Relaxed structures: Ag3BO3

In Ag3BO3, every B atom was replaced by Al or Ga. Each began in the structure of Ag3BO3, and the atoms and the lattice relaxed within its symmetry.

Ag3BO3 (R32), unstable to distortion according to a learned potential, relaxed in WC (SIESTA):
{"group": "R32", "cell": {"a": 10.131, "c": 3.024}, "sites": [["Ag", "9d", 0, 0.5159, 0], ["B", "3a", 0, 0, 0], ["O", "9d", 0, 0.1368, 0]]}

Ag3AlO3 (R32), unstable to distortion according to a learned potential, relaxed in PBEsol (VASP):
{"group": "R32", "cell": {"a": 10.583, "c": 3.076}, "sites": [["Ag", "9d", 0, 0.5234, 0], ["Al", "3a", 0, 0, 0], ["O", "9d", 0, 0.1616, 0]]}

Ag3AlO3 (R32), unstable to distortion according to a learned potential, relaxed in WC (SIESTA):
{"group": "R32", "cell": {"a": 10.628, "c": 3.049}, "sites": [["Ag", "9d", 0, 0.5234, 0], ["Al", "3a", 0, 0, 0], ["O", "9d", 0, 0.1616, 0]]}

Ag3GaO3 (R32), unstable to distortion according to a learned potential, relaxed in WC (SIESTA):
{"group": "R32", "cell": {"a": 10.773, "c": 3.01}, "sites": [["Ag", "9d", 0, 0.5251, 0], ["Ga", "3a", 0, 0, 0], ["O", "9d", 0, 0.1664, 0]]}
